Relaxed structures: AcHgO6I

In AcHgO6I, every Ac atom was replaced by Y or La. Each began in the structure of AcHgO6I, and the atoms and the lattice relaxed within its symmetry.

AcHgO6I (P312), relaxed in rVV10 (VASP):
{"group": "P312", "cell": {"a": 5.741, "c": 5.112}, "sites": [["Ac", "1f", "2/3", "1/3", 0.5], ["Hg", "1c", "1/3", "2/3", 0], ["I", "1a", 0, 0, 0], ["O", "6l", 0.2761, 0.0028, 0.7821]]}

AcHgO6I (P312), relaxed in MS1 (VASP):
{"group": "P312", "cell": {"a": 5.667, "c": 5.125}, "sites": [["Ac", "1f", "2/3", "1/3", 0.5], ["Hg", "1c", "1/3", "2/3", 0], ["I", "1a", 0, 0, 0], ["O", "6l", 0.2765, 0.0038, 0.7855]]}

YHgO6I (P312), relaxed in PBEsol (our DFT code):
{"group": "P312", "cell": {"a": 5.476, "c": 4.725}, "sites": [["Hg", "1c", "1/3", "2/3", 0], ["I", "1a", 0, 0, 0], ["O", "6l", 0.2927, 0.0177, 0.7689], ["Y", "1f", "2/3", "1/3", 0.5]]}

YHgO6I (P312), relaxed in rVV10 (VASP):
{"group": "P312", "cell": {"a": 5.583, "c": 4.745}, "sites": [["Hg", "1c", "1/3", "2/3", 0], ["I", "1a", 0, 0, 0], ["O", "6l", 0.2927, 0.0185, 0.7666], ["Y", "1f", "2/3", "1/3", 0.5]]}

YHgO6I (P312), relaxed in r2SCAN+D3(BJ) (our DFT code):
{"group": "P312", "cell": {"a": 5.478, "c": 4.708}, "sites": [["Hg", "1c", "1/3", "2/3", 0], ["I", "1a", 0, 0, 0], ["O", "6l", 0.2905, 0.0175, 0.7701], ["Y", "1f", "2/3", "1/3", 0.5]]}

YHgO6I (P312), relaxed in MS1 (VASP):
{"group": "P312", "cell": {"a": 5.516, "c": 4.77}, "sites": [["Hg", "1c", "1/3", "2/3", 0], ["I", "1a", 0, 0, 0], ["O", "6l", 0.2915, 0.0183, 0.7705], ["Y", "1f", "2/3", "1/3", 0.5]]}

LaHgO6I (P312), relaxed in PBEsol (our DFT code):
{"group": "P312", "cell": {"a": 5.578, "c": 4.952}, "sites": [["Hg", "1c", "1/3", "2/3", 0], ["I", "1a", 0, 0, 0], ["La", "1f", "2/3", "1/3", 0.5], ["O", "6l", 0.2825, 0.0079, 0.7787]]}

LaHgO6I (P312), relaxed in rVV10 (VASP):
{"group": "P312", "cell": {"a": 5.692, "c": 4.963}, "sites": [["Hg", "1c", "1/3", "2/3", 0], ["I", "1a", 0, 0, 0], ["La", "1f", "2/3", "1/3", 0.5], ["O", "6l", 0.2819, 0.0085, 0.7762]]}

LaHgO6I (P312), relaxed in r2SCAN+D3(BJ) (our DFT code):
{"group": "P312", "cell": {"a": 5.587, "c": 4.938}, "sites": [["Hg", "1c", "1/3", "2/3", 0], ["I", "1a", 0, 0, 0], ["La", "1f", "2/3", "1/3", 0.5], ["O", "6l", 0.2797, 0.007, 0.7802]]}

LaHgO6I (P312), relaxed in MS1 (VASP):
{"group": "P312", "cell": {"a": 5.62, "c": 4.988}, "sites": [["Hg", "1c", "1/3", "2/3", 0], ["I", "1a", 0, 0, 0], ["La", "1f", "2/3", "1/3", 0.5], ["O", "6l", 0.2816, 0.0089, 0.78]]}

YHgO6I (P312), held on the lattice of AcHgO6I, relaxed in r2SCAN (our DFT code):
{"group": "P312", "cell": {"a": 5.644, "c": 5.122}, "sites": [["Hg", "1c", "1/3", "2/3", 0], ["I", "1a", 0, 0, 0], ["O", "6l", 0.2882, 0.0193, 0.7832], ["Y", "1f", "2/3", "1/3", 0.5]]}

YHgO6I (P312), held on the lattice of AcHgO6I, relaxed in PBEsol (our DFT code):
{"group": "P312", "cell": {"a": 5.626, "c": 5.101}, "sites": [["Hg", "1c", "1/3", "2/3", 0], ["I", "1a", 0, 0, 0], ["O", "6l", 0.2908, 0.0195, 0.7808], ["Y", "1f", "2/3", "1/3", 0.5]]}

YHgO6I (P312), held on the lattice of AcHgO6I, relaxed in rVV10 (VASP):
{"group": "P312", "cell": {"a": 5.741, "c": 5.112}, "sites": [["Hg", "1c", "1/3", "2/3", 0], ["I", "1a", 0, 0, 0], ["O", "6l", 0.2914, 0.0208, 0.7777], ["Y", "1f", "2/3", "1/3", 0.5]]}

YHgO6I (P312), held on the lattice of AcHgO6I, relaxed in r2SCAN+D3(BJ) (our DFT code):
{"group": "P312", "cell": {"a": 5.635, "c": 5.092}, "sites": [["Hg", "1c", "1/3", "2/3", 0], ["I", "1a", 0, 0, 0], ["O", "6l", 0.2884, 0.0193, 0.7823], ["Y", "1f", "2/3", "1/3", 0.5]]}

YHgO6I (P312), held on the lattice of AcHgO6I, relaxed in MS1 (VASP):
{"group": "P312", "cell": {"a": 5.667, "c": 5.125}, "sites": [["Hg", "1c", "1/3", "2/3", 0], ["I", "1a", 0, 0, 0], ["O", "6l", 0.2894, 0.0194, 0.7816], ["Y", "1f", "2/3", "1/3", 0.5]]}
